Relaxed structures: Fe2CoNi5

One point defect at a time was put into Fe2CoNi5: Ni-on-Co antisite; Co-on-Ni antisite (site 3 of 3). The perfect cell has 32 atoms. Its lattice was held, and the atoms relaxed.

A neutral Ni-on-Co antisite in Fe2CoNi5 (Pbam), 32-atom cell, spin-polarized, relaxed in r2SCAN:
{"group": "C2/m", "cell": {"a": 9.96, "b": 6.991, "c": 9.971, "beta": 90.0}, "sites": [["Co", "2b", 0, 0.5, 0], ["Co", "4i", 0.2499, 0.5, 0.5001], ["Fe", "8j", 0.1227, 0.2517, 0.1242], ["Fe", "8j", 0.1282, 0.2502, 0.6231], ["Ni", "2a", 0, 0, 0], ["Ni", "2c", 0, 0, 0.5], ["Ni", "2d", 0, 0.5, 0.5], ["Ni", "4i", 0.0032, 0, 0.7506], ["Ni", "4i", 0.0032, 0.5, 0.7497], ["Ni", "4i", 0.2473, 0.5, 0.2498], ["Ni", "4i", 0.2473, 0, 0.2493], ["Ni", "4i", 0.2492, 0, 0.9998], ["Ni", "8j", 0.122, 0.2499, 0.3738], ["Ni", "8j", 0.1272, 0.249, 0.8745]]}

A neutral Ni-on-Co antisite in Fe2CoNi5 (Pbam), 32-atom cell, spin-polarized, relaxed in PBEsol:
{"group": "C2/m", "cell": {"a": 9.89, "b": 6.937, "c": 9.881, "beta": 90.0}, "sites": [["Co", "2b", 0, 0.5, 0], ["Co", "4i", 0.2499, 0.5, 0.5], ["Fe", "8j", 0.1228, 0.2515, 0.1245], ["Fe", "8j", 0.1278, 0.2503, 0.6235], ["Ni", "2a", 0, 0, 0], ["Ni", "2c", 0, 0, 0.5], ["Ni", "2d", 0, 0.5, 0.5], ["Ni", "4i", 0.0027, 0.5, 0.7504], ["Ni", "4i", 0.0028, 0, 0.7507], ["Ni", "4i", 0.2473, 0, 0.2501], ["Ni", "4i", 0.2476, 0.5, 0.2504], ["Ni", "4i", 0.2498, 0, 0.9998], ["Ni", "8j", 0.1231, 0.25, 0.3749], ["Ni", "8j", 0.1268, 0.2497, 0.8749]]}

A neutral Co-on-Ni antisite (site 3 of 3) in Fe2CoNi5 (Pbam), 32-atom cell, spin-polarized, relaxed in r2SCAN:
32
Lattice="-4.98 0 -3.4955 4.98 0 -3.4955 0 -9.9708 0" pbc="T T T"
Ni -2.471 -9.964 -5.243
Co 0.015 -9.963 -5.243
Ni -0.045 -7.482 -5.243
Ni 2.444 -7.484 -5.243
Ni -0.017 -4.989 -5.243
Co 2.471 -4.988 -5.243
Ni -2.454 -2.496 -5.243
Co 0.036 -2.499 -5.243
Fe -3.768 -8.746 -3.501
Ni -1.278 -8.71 -3.492
Fe 1.212 -8.746 -3.49
Ni 3.702 -8.71 -3.499
Ni -3.78 -6.245 -3.495
Fe -1.29 -6.212 -3.492
Ni 1.2 -6.245 -3.496
Fe 3.69 -6.212 -3.498
Fe -3.713 -3.746 -3.486
Ni -1.222 -3.732 -3.487
Fe 1.267 -3.746 -3.505
Ni 3.758 -3.732 -3.504
Ni -3.676 -1.254 -3.504
Ni 1.304 -1.254 -3.487
Fe -1.189 -1.237 -3.509
Fe 3.791 -1.237 -3.482
Ni -0.041 -7.473 -1.748
Ni 2.447 -7.478 -1.748
Ni -0.008 -4.987 -1.748
Co 2.482 -4.98 -1.748
Ni -2.44 -2.479 -1.748
Ni 0.045 -2.495 -1.748
Ni -2.484 -0.009 -1.748
Co 0.01 0 -1.748

A neutral Co-on-Ni antisite (site 3 of 3) in Fe2CoNi5 (Pbam), 32-atom cell, spin-polarized, relaxed in PBEsol:
32
Lattice="-4.9448 0 -3.4687 4.9448 0 -3.4687 0 -9.8811 0" pbc="T T T"
Ni -2.461 -9.876 -5.203
Co 0.006 -9.879 -5.203
Ni -0.035 -7.416 -5.203
Ni 2.436 -7.406 -5.203
Ni -0.009 -4.937 -5.203
Co 2.463 -4.945 -5.203
Ni -2.437 -2.479 -5.203
Co 0.031 -2.462 -5.203
Fe -3.736 -8.663 -3.469
Fe 1.208 -8.663 -3.468
Ni -1.256 -8.643 -3.467
Ni 3.689 -8.643 -3.47
Ni -3.739 -6.177 -3.468
Fe -1.273 -6.161 -3.47
Ni 1.206 -6.177 -3.469
Fe 3.672 -6.161 -3.468
Fe -3.689 -3.711 -3.459
Ni -1.219 -3.703 -3.466
Fe 1.256 -3.711 -3.478
Ni 3.725 -3.703 -3.471
Ni -3.672 -1.238 -3.474
Fe -1.193 -1.229 -3.479
Ni 1.272 -1.238 -3.464
Fe 3.752 -1.229 -3.459
Ni -2.466 -9.88 -1.734
Ni -0.035 -7.416 -1.734
Ni 2.438 -7.406 -1.734
Ni -0.007 -4.938 -1.734
Co 2.464 -4.944 -1.734
Ni -2.438 -2.478 -1.734
Ni 0.035 -2.465 -1.734
Co 0.011 -0.002 -1.734
